Relaxed structures: PbS2

In PbS2, every Pb atom was replaced by Si, Ge or Sn. Each began in the structure of PbS2, and the atoms and the lattice relaxed within its symmetry.

PbS2 (Pnnm), relaxed in r2SCAN (our DFT code):
{"group": "Pnnm", "cell": {"a": 5.419, "b": 7.05, "c": 4.42}, "sites": [["Pb", "2a", 0, 0, 0], ["S", "4g", 0.1476, 0.4059, 0]]}

PbS2 (Pnnm), relaxed in vdW-DF2 (VASP):
{"group": "Pnnm", "cell": {"a": 5.596, "b": 7.213, "c": 4.566}, "sites": [["Pb", "2a", 0, 0, 0], ["S", "4g", 0.149, 0.4078, 0]]}

PbS2 (Pnnm), relaxed in SCAN (GPAW):
{"group": "Pnnm", "cell": {"a": 5.416, "b": 7.024, "c": 4.392}, "sites": [["Pb", "2a", 0, 0, 0], ["S", "4g", 0.1479, 0.4055, 0]]}

PbS2 (Pnnm), relaxed in HISS (our DFT code):
{"group": "Pnnm", "cell": {"a": 5.379, "b": 7.018, "c": 4.434}, "sites": [["Pb", "2a", 0, 0, 0], ["S", "4g", 0.1476, 0.4071, 0]]}

PbS2 (Pnnm), relaxed in optB88-vdW (CP2K):
{"group": "Pnnm", "cell": {"a": 5.467, "b": 7.14, "c": 4.502}, "sites": [["Pb", "2a", 0, 0, 0], ["S", "4g", 0.1492, 0.4053, 0]]}

SiS2 (Pnnm), unstable to distortion according to a learned potential, relaxed in r2SCAN (our DFT code):
{"group": "Pnnm", "cell": {"a": 5.365, "b": 5.831, "c": 3.296}, "sites": [["S", "4g", 0.2286, 0.8496, 0.5], ["Si", "2a", 0, 0, 0]]}

SiS2 (Pnnm), unstable to distortion according to a learned potential, relaxed in SCAN (GPAW):
{"group": "Pnnm", "cell": {"a": 5.36, "b": 5.829, "c": 3.297}, "sites": [["S", "4g", 0.2289, 0.8497, 0.5], ["Si", "2a", 0, 0, 0]]}

SiS2 (Pnnm), unstable to distortion according to a learned potential, relaxed in HISS (our DFT code):
{"group": "Pnnm", "cell": {"a": 5.32, "b": 5.762, "c": 3.267}, "sites": [["S", "4g", 0.2262, 0.8487, 0.5], ["Si", "2a", 0, 0, 0]]}

SiS2 (Pnnm), unstable to distortion according to a learned potential, relaxed in optB88-vdW (CP2K):
{"group": "Pnnm", "cell": {"a": 5.397, "b": 5.965, "c": 3.3}, "sites": [["S", "4g", 0.2357, 0.8581, 0.5], ["Si", "2a", 0, 0, 0]]}

GeS2 (Pnnm), unstable to distortion according to a learned potential, relaxed in r2SCAN (our DFT code):
{"group": "Pnnm", "cell": {"a": 5.103, "b": 6.58, "c": 3.969}, "sites": [["Ge", "2a", 0, 0, 0], ["S", "4g", 0.1532, 0.396, 0]]}

GeS2 (Pnnm), unstable to distortion according to a learned potential, relaxed in PBEsol (our DFT code):
{"group": "Pnnm", "cell": {"a": 4.897, "b": 6.616, "c": 3.826}, "sites": [["Ge", "2a", 0, 0, 0], ["S", "4g", 0.1473, 0.3833, 0]]}

GeS2 (Pnnm), unstable to distortion according to a learned potential, relaxed in LDA (GPAW):
{"group": "Pnnm", "cell": {"a": 4.815, "b": 6.579, "c": 3.763}, "sites": [["Ge", "2a", 0, 0, 0], ["S", "4g", 0.1469, 0.3802, 0]]}

GeS2 (Pnnm), unstable to distortion according to a learned potential, relaxed in vdW-DF2 (VASP):
{"group": "Pnnm", "cell": {"a": 5.32, "b": 6.75, "c": 4.177}, "sites": [["Ge", "2a", 0, 0, 0], ["S", "4g", 0.1553, 0.4011, 0]]}

GeS2 (Pnnm), unstable to distortion according to a learned potential, relaxed in SCAN (GPAW):
{"group": "Pnnm", "cell": {"a": 5.105, "b": 6.561, "c": 3.954}, "sites": [["Ge", "2a", 0, 0, 0], ["S", "4g", 0.1537, 0.3959, 0]]}

GeS2 (Pnnm), unstable to distortion according to a learned potential, relaxed in HISS (our DFT code):
{"group": "Pnnm", "cell": {"a": 5.051, "b": 6.573, "c": 4.003}, "sites": [["Ge", "2a", 0, 0, 0], ["S", "4g", 0.1528, 0.3973, 0]]}

GeS2 (Pnnm), unstable to distortion according to a learned potential, relaxed in optB88-vdW (CP2K):
{"group": "Pnnm", "cell": {"a": 5.178, "b": 6.655, "c": 4.032}, "sites": [["Ge", "2a", 0, 0, 0], ["S", "4g", 0.1548, 0.396, 0]]}

SnS2 (Pnnm), unstable to distortion according to a learned potential, relaxed in r2SCAN (our DFT code):
{"group": "Pnnm", "cell": {"a": 5.314, "b": 7.013, "c": 4.23}, "sites": [["S", "4g", 0.1434, 0.3982, 0], ["Sn", "2a", 0, 0, 0]]}

SnS2 (Pnnm), unstable to distortion according to a learned potential, relaxed in PBEsol (our DFT code):
{"group": "Pnnm", "cell": {"a": 5.108, "b": 7.039, "c": 4.075}, "sites": [["S", "4g", 0.1366, 0.3865, 0], ["Sn", "2a", 0, 0, 0]]}

SnS2 (Pnnm), unstable to distortion according to a learned potential, relaxed in LDA (GPAW):
{"group": "Pnnm", "cell": {"a": 4.981, "b": 7.003, "c": 3.998}, "sites": [["S", "4g", 0.1351, 0.3819, 0], ["Sn", "2a", 0, 0, 0]]}

SnS2 (Pnnm), unstable to distortion according to a learned potential, relaxed in vdW-DF2 (VASP):
{"group": "Pnnm", "cell": {"a": 5.553, "b": 7.134, "c": 4.436}, "sites": [["S", "4g", 0.148, 0.4044, 0], ["Sn", "2a", 0, 0, 0]]}

SnS2 (Pnnm), unstable to distortion according to a learned potential, relaxed in SCAN (GPAW):
{"group": "Pnnm", "cell": {"a": 5.305, "b": 7.013, "c": 4.21}, "sites": [["S", "4g", 0.143, 0.3973, 0], ["Sn", "2a", 0, 0, 0]]}

SnS2 (Pnnm), unstable to distortion according to a learned potential, relaxed in HISS (our DFT code):
{"group": "Pnnm", "cell": {"a": 5.26, "b": 6.999, "c": 4.281}, "sites": [["S", "4g", 0.1436, 0.4002, 0], ["Sn", "2a", 0, 0, 0]]}

SnS2 (Pnnm), unstable to distortion according to a learned potential, relaxed in optB88-vdW (CP2K):
{"group": "Pnnm", "cell": {"a": 5.413, "b": 7.073, "c": 4.331}, "sites": [["S", "4g", 0.1467, 0.4004, 0], ["Sn", "2a", 0, 0, 0]]}

SnS2 (Pnnm), held on the lattice of PbS2, relaxed in r2SCAN (our DFT code):
{"group": "Pnnm", "cell": {"a": 5.419, "b": 7.049, "c": 4.421}, "sites": [["S", "4g", 0.1483, 0.4054, 0], ["Sn", "2a", 0, 0, 0]]}

SnS2 (Pnnm), held on the lattice of PbS2, relaxed in PBEsol (our DFT code):
{"group": "Pnnm", "cell": {"a": 5.38, "b": 6.976, "c": 4.366}, "sites": [["S", "4g", 0.1497, 0.4044, 0], ["Sn", "2a", 0, 0, 0]]}

SnS2 (Pnnm), held on the lattice of PbS2, relaxed in LDA (GPAW):
{"group": "Pnnm", "cell": {"a": 5.318, "b": 6.94, "c": 4.265}, "sites": [["S", "4g", 0.148, 0.4009, 0], ["Sn", "2a", 0, 0, 0]]}

SnS2 (Pnnm), held on the lattice of PbS2, relaxed in vdW-DF2 (VASP):
{"group": "Pnnm", "cell": {"a": 5.596, "b": 7.212, "c": 4.566}, "sites": [["S", "4g", 0.1495, 0.4073, 0], ["Sn", "2a", 0, 0, 0]]}

SnS2 (Pnnm), held on the lattice of PbS2, relaxed in SCAN (GPAW):
{"group": "Pnnm", "cell": {"a": 5.416, "b": 7.023, "c": 4.392}, "sites": [["S", "4g", 0.1485, 0.4048, 0], ["Sn", "2a", 0, 0, 0]]}

SnS2 (Pnnm), held on the lattice of PbS2, relaxed in HSE06 (our DFT code):
{"group": "Pnnm", "cell": {"a": 5.408, "b": 7.037, "c": 4.463}, "sites": [["S", "4g", 0.1492, 0.4069, 0], ["Sn", "2a", 0, 0, 0]]}

SnS2 (Pnnm), held on the lattice of PbS2, relaxed in HISS (our DFT code):
{"group": "Pnnm", "cell": {"a": 5.374, "b": 7.027, "c": 4.43}, "sites": [["S", "4g", 0.1476, 0.4062, 0], ["Sn", "2a", 0, 0, 0]]}

SnS2 (Pnnm), held on the lattice of PbS2, relaxed in optB88-vdW (CP2K):
{"group": "Pnnm", "cell": {"a": 5.467, "b": 7.14, "c": 4.502}, "sites": [["S", "4g", 0.15, 0.4052, 0], ["Sn", "2a", 0, 0, 0]]}
